Relaxed structures: AgCuAl2O4

In AgCuAl2O4, one O atom in 16 (next to 3 Al and 1 Cu) was replaced by H or N. All runs used one cell of 32 atoms, in which the atoms and the lattice relaxed.

H substituting for O (next to 3 Al and 1 Cu) in AgCuAl2O4 (P-6m2), 1 in 16, relaxed in PBE (VASP):
{"group": "P3m1", "cell": {"a": 5.801, "c": 12.096}, "sites": [["Ag", "1b", "1/3", "2/3", 0.0074], ["Ag", "3d", 0.3335, 0.1668, 0.0018], ["Al", "1c", "2/3", "1/3", 0.2632], ["Al", "1c", "2/3", "1/3", 0.7306], ["Al", "3d", 0.1661, 0.3322, 0.2643], ["Al", "3d", 0.1737, 0.3475, 0.7418], ["Cu", "1a", 0, 0, 0.5054], ["Cu", "3d", 0.0045, 0.5023, 0.4994], ["H", "1a", 0, 0, 0.6365], ["O", "1a", 0, 0, 0.3478], ["O", "1b", "1/3", "2/3", 0.1867], ["O", "1b", "1/3", "2/3", 0.8205], ["O", "3d", 0.0063, 0.5032, 0.655], ["O", "3d", 0.3231, 0.1615, 0.8062], ["O", "3d", 0.3325, 0.1663, 0.1864], ["O", "3d", 0.5, 0, 0.3456]]}

N substituting for O (next to 3 Al and 1 Cu) in AgCuAl2O4 (P-6m2), 1 in 16, spin-polarized, relaxed in PBE (VASP):
{"group": "P3m1", "cell": {"a": 5.819, "c": 11.854}, "sites": [["Ag", "1b", "1/3", "2/3", 0.9979], ["Ag", "3d", 0.3342, 0.1671, 0.0001], ["Al", "1c", "2/3", "1/3", 0.2601], ["Al", "1c", "2/3", "1/3", 0.7417], ["Al", "3d", 0.1647, 0.3295, 0.7373], ["Al", "3d", 0.1665, 0.333, 0.2599], ["Cu", "1a", 0, 0, 0.5011], ["Cu", "3d", 0.5011, 0.0022, 0.5013], ["N", "1a", 0, 0, 0.6527], ["O", "1a", 0, 0, 0.3415], ["O", "1b", "1/3", "2/3", 0.1801], ["O", "1b", "1/3", "2/3", 0.8183], ["O", "3d", 0, 0.5, 0.3431], ["O", "3d", 0.334, 0.167, 0.1803], ["O", "3d", 0.335, 0.1675, 0.8222], ["O", "3d", 0.5012, 0.0024, 0.658]]}
